Orthorhombic TiV2Ga3 from first principles

The starting structure is a calculated one from the Alexandria database (agm005821483).

How was it computed?
The geometry is from r2SCAN (our DFT code, 500 eV cutoff) under symmetry constraints. Values from the hybrid HSE06 (our DFT code), PBEsol (our DFT code) and the machine-learned potential PET-OMAD-S follow a separate relaxation.

Computing times, on virtual CPUs of a shared AMD EPYC server
Method | k-points | One run
r2SCAN (our DFT code) | 11×11×10 | 74 s on 1 CPU
PBEsol (our DFT code) | 11×11×10 | 71 s on 1 CPU
r2SCAN+SOC (our DFT code) | 11×11×10 | 1.7 min on 2 CPUs
MS-PBEl (VASP) | 11×11×10 | not given
HSE06 (our DFT code) | 9×9×8 | 63 s on 8 CPUs
PET-OMAD-S | n/a | under 1 s on 1 CPU
PBEsol+DMFT (w2dynamics) | 10×8×10 | not given
One run is the wall time to compute the 6-atom cell from scratch, at fixed geometry with those k-points, plus any analysis of its bands, orbitals and charges, which differs between methods. DMFT's k-points and times are for primitive cells, which can have fewer atoms, and one run covers its bands and all the iterations of its loop.

HSE06 tends to make a metal's bands too wide and its moments too large, so a GGA is often nearer to measurement. The density of states is a broadened average over interpolated bands, and can be 20% or more from the value at the Fermi level itself.

Where are the atoms?
The crystal is orthorhombic (Cmmm). Its primitive cell in extended XYZ format, in Å:
6
Lattice="-5.6494 0 1.8962 5.6494 0 1.8962 0 3.9933 0" pbc="T T T"
Ti 0 0 0
V -1.955 0 1.896
V 1.955 0 1.896
Ga 0 1.997 1.896
Ga -3.751 1.997 1.896
Ga 3.751 1.997 1.896

What is known of its stability?
At 0 K, r2SCAN finds no imaginary vibration at the zone centre.

What does the calculation predict?
Property | Method and value
Formation energy (eV/atom) | r2SCAN gives −0.361, HSE06 gives −0.408, PBEsol gives −0.339, PET-OMAD-S gives −0.331
Volume per atom (Å³) | r2SCAN gives 14.26, HSE06 gives 14.28, PBEsol gives 13.99, PET-OMAD-S gives 14.04
Bulk modulus (GPa) | HSE06 gives 150, PBEsol gives 151, PET-OMAD-S gives 139
Density of states at E_F (states/eV per atom) | r2SCAN gives 0.48, HSE06 gives 0.30, PBEsol gives 0.52
Shear modulus (GPa) | HSE06 gives 89, PBEsol gives 78, PET-OMAD-S gives 64
Debye temperature from elasticity (K) | HSE06 gives 486, PBEsol gives 457, PET-OMAD-S gives 415
Highest phonon at Γ (cm⁻¹) | r2SCAN gives 317, HSE06 gives 322, PBEsol gives 314, PET-OMAD-S gives 306

It has no band gap in r2SCAN, and the states at the Fermi level are mainly V d and Ti d. It has none in HSE06 either. Dynamical mean-field theory (PBEsol+DMFT in w2dynamics; U = 3.7 eV and J = 0.57 eV on Ti d; U = 4.9 eV and J = 0.64 eV on V d) describes the paramagnet at 600 K. Such results depend on U and J. The paramagnet is a Fermi liquid. It has a mass enhancement of 1.3 and no large unscreened d moment.